LiAgScAlS4 (I-4)

This crystal was derived from LiAgAl2S4 (I-4) by replacing 50% of the Al by Ga in an ordered pattern, then replacing Ga by Sc.

Method
HSE06: hybrid DFT (our DFT code), gave the structure
r2SCAN: meta-GGA DFT (our DFT code), relaxed for itself
PET-OMat-S: machine-learned potential, relaxed for itself

Computing times, on virtual CPUs of a shared AMD EPYC server
Method | k-points | One run
HSE06 (our DFT code) | 6×6×6 | 66 s on 4 CPUs
r2SCAN (our DFT code) | 6×6×6 | 58 s on 1 CPU
MGGAC (VASP) | 6×6×6 | not given
mBJ (VASP) | 6×6×6 | not given
DD-r2SCANH (our DFT code) | 4×4×4 | 55 s on 2 CPUs
PET-OMat-S | n/a | under 1 s on 1 CPU
One run is the wall time to compute the 8-atom cell from scratch, at fixed geometry with those k-points, plus any analysis of its bands, orbitals and charges, which differs between methods. One run of DD-r2SCANH (our DFT code) leaves out the run for its permittivity.

The formation energy's elemental references include the S8 molecule.

Properties
Property | HSE06 | r2SCAN | PET-OMat-S
Band gap (eV) | 3.50 | 2.64 | n/a
Formation energy (eV/atom) | −1.359 | −1.400 | −1.203
Volume per atom (Å³) | 22.05 | 21.94 | 22.30
Bulk modulus (GPa) | 50 | 51 | 47
Harmonic-mean electron mass (m_e) | n/a | 0.944 | n/a
Harmonic-mean hole mass (m_e) | n/a | 1.97 | n/a

In HSE06 the gap is indirect. mBJ in the program VASP disagrees on the harmonic-mean electron mass, giving 1.283 m_e.

Stability
At 0 K, PBEsol in our DFT code finds no imaginary vibration at the zone centre.

Structure
The crystal is tetragonal (I-4). Its primitive cell in POSCAR format:
LiAgScAlS4
1.0
-2.8583 2.8583 5.3981
2.8583 -2.8583 5.3981
2.8583 2.8583 -5.3981
Li Sc Al S Ag
1 1 1 4 1
Direct
0 0 0
0.5 0.5 0
0.75 0.25 0.5
0.401 0.9013 0.0492
0.0987 0.1479 0.4997
0.8521 0.3518 0.9508
0.6482 0.599 0.5003
0.25 0.75 0.5

Li has 4 S at 2.45 Å; Sc has 4 S at 2.45 Å; Al has 4 S at 2.26 Å.